Relaxed structures: In2Ga4PAs5

One point defect at a time was put into In2Ga4PAs5: Ga vacancy (site 3 of 4); As vacancy (site 2 of 5). The perfect cell has 36 atoms. Its lattice was held, and the atoms relaxed.

A neutral Ga vacancy (site 3 of 4) in In2Ga4PAs5 (Cm), 36-atom cell, relaxed in r2SCAN:
35
Lattice="6.767 -6.1239 -0.0116 -6.767 -6.1239 0.0116 4.9393 0 -10.4898" pbc="T T T"
Ga 4.887 -12.198 -10.384
Ga 4.887 -8.215 -10.384
Ga 4.944 -4.083 -10.445
As 4.285 -6.121 -9.192
As 4.285 -2.044 -9.192
As 4.144 -10.207 -9.125
Ga 8.596 -8.134 -8.782
Ga 1.829 -6.156 -8.77
As 1.263 -8.27 -7.662
As 8.03 -6.019 -7.674
As 1.232 -4.083 -7.53
Ga 5.563 -10.207 -7.142
Ga -1.134 -8.171 -7.115
Ga 5.633 -6.118 -7.127
As 5.063 -8.164 -5.836
As -1.704 -6.125 -5.824
As 5.066 -4.083 -5.839
In 2.473 -8.162 -5.303
In 9.24 -6.127 -5.315
In 2.507 -4.083 -5.211
P 1.958 -10.207 -3.841
P 1.952 -6.129 -3.799
P 1.952 -2.037 -3.799
In -0.561 -10.207 -3.459
In -0.566 -6.137 -3.456
In -0.566 -2.028 -3.456
As -1.321 -8.171 -2.001
As 5.446 -6.118 -2.013
As -1.318 -4.083 -2.035
Ga 3.008 -10.207 -1.715
Ga 3.008 -6.1 -1.656
Ga 3.007 -2.065 -1.656
As 2.393 -8.179 -0.428
As -4.374 -6.11 -0.416
As 2.43 -4.083 -0.319

A neutral Ga vacancy (site 3 of 4) in In2Ga4PAs5 (Cm), 36-atom cell, relaxed in PBEsol:
35
Lattice="6.7537 -6.1113 -0.0079 -6.7537 -6.1113 0.0079 4.9239 0 -10.4547" pbc="T T T"
Ga 4.965 -4.074 -10.416
Ga 4.863 -12.158 -10.332
Ga 4.863 -8.213 -10.332
As 4.272 -6.105 -9.161
As 4.272 -2.043 -9.161
As 4.02 -10.185 -9.071
Ga 8.571 -8.1 -8.739
Ga 1.818 -6.16 -8.732
As 1.289 -8.336 -7.687
As 8.042 -5.924 -7.695
As 1.217 -4.074 -7.512
Ga 5.529 -10.185 -7.137
Ga -1.112 -8.161 -7.1
Ga 5.641 -6.098 -7.108
As 5.053 -8.141 -5.825
As -1.701 -6.119 -5.817
As 5.051 -4.074 -5.817
In 2.459 -8.143 -5.304
In 9.213 -6.117 -5.312
In 2.488 -4.074 -5.196
P 1.959 -10.185 -3.839
P 1.948 -6.121 -3.79
P 1.948 -2.028 -3.79
In -0.564 -6.125 -3.452
In -0.564 -2.023 -3.452
In -0.557 -10.185 -3.448
As -1.326 -8.153 -1.987
As 5.427 -6.107 -1.995
As -1.309 -4.074 -2.023
Ga 3.004 -10.185 -1.711
Ga 2.986 -6.071 -1.639
Ga 2.986 -2.078 -1.639
As 2.381 -8.162 -0.418
As -4.373 -6.098 -0.41
As 2.485 -4.074 -0.218

A neutral Ga vacancy (site 3 of 4) in In2Ga4PAs5 (Cm), 36-atom cell, relaxed in r2SCAN+D3(BJ)-ATM:
35
Lattice="6.7417 -6.1003 -0.0097 -6.7417 -6.1003 0.0097 4.9181 0 -10.4479" pbc="T T T"
Ga 4.931 -4.067 -10.404
Ga 4.861 -12.148 -10.338
Ga 4.861 -8.187 -10.338
As 4.266 -6.096 -9.155
As 4.266 -2.038 -9.155
As 4.098 -10.167 -9.081
Ga 8.561 -8.099 -8.744
Ga 1.819 -6.135 -8.734
As 8.008 -5.973 -7.658
As 1.266 -8.261 -7.649
As 1.222 -4.067 -7.503
Ga 5.535 -10.167 -7.116
Ga -1.125 -8.143 -7.092
Ga 5.617 -6.091 -7.102
As 5.046 -8.129 -5.815
As -1.696 -6.105 -5.806
As 5.046 -4.067 -5.816
In 2.462 -8.13 -5.29
In 9.203 -6.105 -5.3
In 2.494 -4.067 -5.192
P 1.954 -10.167 -3.828
P 1.946 -6.107 -3.782
P 1.946 -2.027 -3.782
In -0.559 -10.167 -3.445
In -0.565 -6.114 -3.444
In -0.565 -2.02 -3.444
As -1.32 -8.139 -1.99
As 5.422 -6.095 -2
As -1.313 -4.067 -2.024
Ga 2.997 -10.167 -1.707
Ga 2.992 -6.074 -1.642
Ga 2.992 -2.06 -1.642
As 2.38 -8.149 -0.423
As -4.362 -6.085 -0.413
As 2.434 -4.067 -0.291

A neutral As vacancy (site 2 of 5) in In2Ga4PAs5 (Cm), 36-atom cell, spin-polarized, relaxed in r2SCAN:
35
Lattice="6.767 -6.1239 -0.0116 -6.767 -6.1239 0.0116 4.9393 0 -10.4898" pbc="T T T"
Ga 4.88 -4.083 -10.471
Ga 4.967 -8.275 -10.186
Ga -1.8 -6.014 -10.174
As 4.325 -6.108 -9.159
As 4.325 -2.057 -9.159
Ga 1.887 -6.091 -8.827
Ga 1.887 -2.074 -8.827
Ga 8.159 -4.083 -8.719
Ga 5.421 -10.207 -7.81
As 1.167 -4.083 -7.594
As 1.221 -8.118 -7.511
As 7.988 -6.171 -7.522
Ga 5.533 -6.13 -7.03
Ga 5.533 -2.035 -7.03
As 5.103 -8.292 -5.958
As -1.664 -5.997 -5.947
As 5.028 -4.083 -5.76
In 2.59 -8.186 -5.222
In -4.177 -6.103 -5.21
In 2.439 -4.083 -5.244
P 1.942 -10.207 -3.809
P 1.97 -6.143 -3.813
P 1.97 -2.022 -3.813
In -0.563 -6.159 -3.49
In -0.563 -2.007 -3.49
In -0.579 -10.207 -3.379
As -1.306 -4.083 -2.076
As -1.249 -8.175 -1.879
As 5.518 -6.114 -1.891
Ga 3.034 -10.207 -1.714
Ga -3.702 -8.142 -1.698
Ga 3.065 -6.148 -1.709
As 2.381 -4.083 -0.496
As 2.413 -8.178 -0.434
As -4.354 -6.111 -0.422

A neutral As vacancy (site 2 of 5) in In2Ga4PAs5 (Cm), 36-atom cell, spin-polarized, relaxed in PBEsol:
35
Lattice="6.7537 -6.1113 -0.0079 -6.7537 -6.1113 0.0079 4.9239 0 -10.4547" pbc="T T T"
Ga 4.872 -4.074 -10.436
Ga 4.942 -12.072 -10.149
Ga 4.942 -8.299 -10.149
As 4.317 -6.112 -9.135
As 4.317 -2.037 -9.135
Ga 1.882 -6.075 -8.794
Ga 1.882 -2.073 -8.794
Ga 8.179 -4.074 -8.685
Ga 5.379 -10.185 -7.785
As 1.145 -4.074 -7.562
As 1.218 -8.095 -7.48
As 7.972 -6.165 -7.488
Ga 5.517 -6.119 -7.005
Ga 5.517 -2.029 -7.005
As 5.1 -8.29 -5.94
As -1.654 -5.969 -5.932
As 5.005 -4.074 -5.739
In 2.588 -8.172 -5.204
In -4.166 -6.088 -5.196
In 2.421 -4.074 -5.224
P 1.928 -10.185 -3.8
P 1.966 -6.135 -3.805
P 1.966 -2.013 -3.805
In -0.559 -6.148 -3.482
In -0.559 -2 -3.482
In -0.588 -10.185 -3.371
As -1.3 -4.074 -2.075
As -1.249 -8.155 -1.871
As 5.504 -6.105 -1.879
Ga 3.027 -10.185 -1.71
Ga -3.701 -8.124 -1.695
Ga 3.052 -6.135 -1.703
As 2.383 -4.074 -0.491
As 2.402 -8.166 -0.428
As -4.351 -6.094 -0.42

A neutral As vacancy (site 2 of 5) in In2Ga4PAs5 (Cm), 36-atom cell, spin-polarized, relaxed in r2SCAN+D3(BJ)-ATM:
35
Lattice="6.7417 -6.1003 -0.0097 -6.7417 -6.1003 0.0097 4.9181 0 -10.4479" pbc="T T T"
Ga 4.862 -4.067 -10.431
Ga 4.941 -8.255 -10.13
Ga -1.8 -5.98 -10.12
As 4.308 -6.084 -9.121
As 4.308 -2.05 -9.121
Ga 1.879 -6.068 -8.793
Ga 1.879 -2.066 -8.793
Ga 8.147 -4.067 -8.688
Ga 5.388 -10.167 -7.804
As 1.152 -4.067 -7.569
As 1.221 -8.087 -7.483
As 7.963 -6.147 -7.493
Ga 5.514 -6.105 -7.001
Ga 5.514 -2.029 -7.001
As 5.087 -8.266 -5.941
As -1.655 -5.968 -5.931
As 5.005 -4.067 -5.733
In 2.582 -8.155 -5.202
In -4.16 -6.079 -5.193
In 2.42 -4.067 -5.228
P 1.93 -10.167 -3.794
P 1.963 -6.121 -3.798
P 1.963 -2.013 -3.798
In -0.563 -6.137 -3.479
In -0.563 -1.997 -3.479
In -0.583 -10.167 -3.362
As -1.302 -4.067 -2.069
As -1.246 -8.142 -1.862
As 5.496 -6.092 -1.872
Ga 3.02 -10.167 -1.705
Ga -3.691 -8.109 -1.69
Ga 3.05 -6.125 -1.7
As 2.374 -4.067 -0.493
As 2.399 -8.148 -0.429
As -4.343 -6.086 -0.419
